Relaxed structures: TiRhCoZn

Films of TiRhCoZn with (110) faces were cut to different thicknesses. Each has the bulk's composition, and bare surfaces. The in-plane lattice was held at the bulk's, and all atoms relaxed.

TiRhCoZn (F-43m), relaxed in r2SCAN+rVV10:
{"group": "F-43m", "cell": {"a": 5.893}, "sites": [["Co", "4c", 0.25, 0.25, 0.25], ["Rh", "4d", 0.25, 0.25, 0.75], ["Ti", "4a", 0, 0, 0], ["Zn", "4b", 0, 0, 0.5]]}

The (110) surface of TiRhCoZn (F-43m), 4.2 Å film, relaxed in r2SCAN:
8
Lattice="5.9115 0 0 0 4.18 0 0 0 15.0803" pbc="T T F"
Zn 5.842 2.09 6.309
Rh 1.431 0 6.55
Ti 2.969 2.09 6.571
Co 4.537 0 6.738
Co 1.581 2.09 8.342
Ti 0.014 0 8.509
Rh 4.386 2.09 8.531
Zn 2.886 0 8.771

The (110) surface of TiRhCoZn (F-43m), 4.2 Å film, relaxed in PBEsol:
8
Lattice="5.8841 0 0 0 4.1607 0 0 0 15.0803" pbc="T T F"
Zn 5.818 2.08 6.303
Rh 1.423 0 6.562
Ti 2.949 2.08 6.562
Co 4.519 0 6.749
Co 1.577 2.08 8.332
Ti 0.007 0 8.518
Rh 4.365 2.08 8.518
Zn 2.876 0 8.778

The (110) surface of TiRhCoZn (F-43m), 4.2 Å film, relaxed in r2SCAN+rVV10:
8
Lattice="5.8929 0 0 0 4.1669 0 0 0 15.0803" pbc="T T F"
Zn 5.823 2.083 6.308
Rh 1.426 0 6.554
Ti 2.965 2.083 6.561
Co 4.518 0 6.74
Co 1.572 2.083 8.34
Ti 0.018 0 8.52
Rh 4.373 2.083 8.527
Zn 2.877 0 8.772

The (110) surface of TiRhCoZn (F-43m), 6.2 Å film, relaxed in r2SCAN:
12
Lattice="5.9115 0 0 0 4.18 0 0 0 17.1607" pbc="T T F"
Zn 5.849 2.09 6.243
Rh 1.419 0 6.563
Ti 2.963 2.09 6.611
Co 4.502 0 6.662
Ti 0.03 0 8.58
Zn 2.95 0 8.58
Co 1.493 2.09 8.58
Rh 4.483 2.09 8.58
Co 4.502 0 10.498
Ti 2.963 2.09 10.549
Rh 1.419 0 10.598
Zn 5.849 2.09 10.918

The (110) surface of TiRhCoZn (F-43m), 6.2 Å film, relaxed in PBEsol:
12
Lattice="5.8841 0 0 0 4.1607 0 0 0 17.1607" pbc="T T F"
Zn 5.823 2.08 6.246
Rh 1.411 0 6.571
Ti 2.948 2.08 6.619
Co 4.484 0 6.676
Ti 0.031 0 8.58
Zn 2.934 0 8.58
Co 1.488 2.08 8.58
Rh 4.463 2.08 8.58
Co 4.484 0 10.485
Ti 2.948 2.08 10.542
Rh 1.411 0 10.59
Zn 5.823 2.08 10.915

The (110) surface of TiRhCoZn (F-43m), 6.2 Å film, relaxed in r2SCAN+rVV10:
12
Lattice="5.8929 0 0 0 4.1669 0 0 0 17.1607" pbc="T T F"
Zn 5.831 2.083 6.248
Rh 1.415 0 6.566
Ti 2.955 2.083 6.607
Co 4.487 0 6.664
Ti 0.03 0 8.58
Zn 2.941 0 8.58
Co 1.487 2.083 8.58
Rh 4.469 2.083 8.58
Co 4.487 0 10.496
Rh 1.415 0 10.595
Ti 2.955 2.083 10.553
Zn 5.831 2.083 10.912

The (110) surface of TiRhCoZn (F-43m), 8.3 Å film, relaxed in r2SCAN:
16
Lattice="5.9115 0 0 0 4.18 0 0 0 19.241" pbc="T T F"
Zn 5.845 2.09 6.246
Ti 2.956 2.09 6.544
Rh 1.401 0 6.569
Co 4.512 0 6.664
Co 1.494 2.09 8.51
Rh 4.461 2.09 8.539
Ti 0.019 0 8.597
Zn 2.958 0 8.585
Ti 2.975 2.09 10.644
Rh 1.505 0 10.702
Co 4.45 0 10.731
Zn 0.002 2.09 10.656
Co 1.556 2.09 12.577
Ti 0.001 0 12.697
Rh 4.356 2.09 12.672
Zn 2.889 0 12.995

The (110) surface of TiRhCoZn (F-43m), 8.3 Å film, relaxed in PBEsol:
16
Lattice="5.8841 0 0 0 4.1607 0 0 0 19.241" pbc="T T F"
Zn 5.818 2.08 6.243
Rh 1.387 0 6.587
Ti 2.935 2.08 6.553
Co 4.501 0 6.685
Co 1.49 2.08 8.509
Rh 4.442 2.08 8.534
Ti 0.02 0 8.616
Zn 2.944 0 8.594
Zn 0.002 2.08 10.647
Ti 2.962 2.08 10.625
Rh 1.5 0 10.707
Co 4.432 0 10.732
Co 1.559 2.08 12.556
Ti 5.877 0 12.688
Rh 4.329 2.08 12.654
Zn 2.876 0 12.998

The (110) surface of TiRhCoZn (F-43m), 8.3 Å film, relaxed in r2SCAN+rVV10:
16
Lattice="5.8929 0 0 0 4.1669 0 0 0 19.241" pbc="T T F"
Zn 5.827 2.083 6.251
Ti 2.948 2.083 6.541
Rh 1.396 0 6.577
Co 4.497 0 6.67
Co 1.489 2.083 8.513
Rh 4.447 2.083 8.54
Ti 0.02 0 8.604
Zn 2.948 0 8.589
Ti 2.966 2.083 10.637
Rh 1.501 0 10.701
Co 4.435 0 10.728
Zn 0.002 2.083 10.652
Co 1.55 2.083 12.571
Ti 0.002 0 12.7
Rh 4.343 2.083 12.664
Zn 2.88 0 12.99

The (110) surface of TiRhCoZn (F-43m), 10.4 Å film, relaxed in r2SCAN:
20
Lattice="5.9115 0 0 0 4.18 0 0 0 21.3214" pbc="T T F"
Zn 5.846 2.09 6.261
Rh 1.413 0 6.547
Co 4.496 0 6.643
Ti 2.954 2.09 6.57
Co 1.485 2.09 8.54
Ti 0.012 0 8.558
Zn 2.953 0 8.571
Rh 4.453 2.09 8.559
Rh 1.497 0 10.661
Co 4.446 0 10.661
Zn 0.017 2.09 10.661
Ti 2.977 2.09 10.661
Ti 0.012 0 12.763
Zn 2.953 0 12.75
Co 1.485 2.09 12.781
Rh 4.453 2.09 12.762
Co 4.496 0 14.679
Rh 1.413 0 14.775
Ti 2.954 2.09 14.752
Zn 5.846 2.09 15.06

The (110) surface of TiRhCoZn (F-43m), 10.4 Å film, relaxed in PBEsol:
20
Lattice="5.8841 0 0 0 4.1607 0 0 0 21.3214" pbc="T T F"
Zn 5.817 2.08 6.267
Rh 1.401 0 6.565
Ti 2.935 2.08 6.585
Co 4.481 0 6.667
Co 1.482 2.08 8.549
Ti 0.013 0 8.573
Zn 2.938 0 8.581
Rh 4.433 2.08 8.564
Rh 1.491 0 10.661
Co 4.425 0 10.661
Zn 0.016 2.08 10.661
Ti 2.967 2.08 10.661
Ti 0.013 0 12.749
Zn 2.938 0 12.74
Co 1.482 2.08 12.773
Rh 4.433 2.08 12.758
Co 4.481 0 14.654
Ti 2.935 2.08 14.736
Rh 1.401 0 14.756
Zn 5.817 2.08 15.054

The (110) surface of TiRhCoZn (F-43m), 10.4 Å film, relaxed in r2SCAN+rVV10:
20
Lattice="5.8929 0 0 0 4.1669 0 0 0 21.3214" pbc="T T F"
Zn 5.827 2.083 6.271
Rh 1.408 0 6.557
Ti 2.946 2.083 6.57
Co 4.481 0 6.651
Co 1.48 2.083 8.546
Ti 0.012 0 8.567
Zn 2.943 0 8.577
Rh 4.439 2.083 8.564
Rh 1.492 0 10.661
Co 4.432 0 10.661
Zn 0.016 2.083 10.661
Ti 2.968 2.083 10.661
Zn 2.943 0 12.745
Ti 0.012 0 12.754
Co 1.48 2.083 12.775
Rh 4.439 2.083 12.757
Co 4.481 0 14.67
Rh 1.408 0 14.765
Ti 2.946 2.083 14.752
Zn 5.827 2.083 15.051
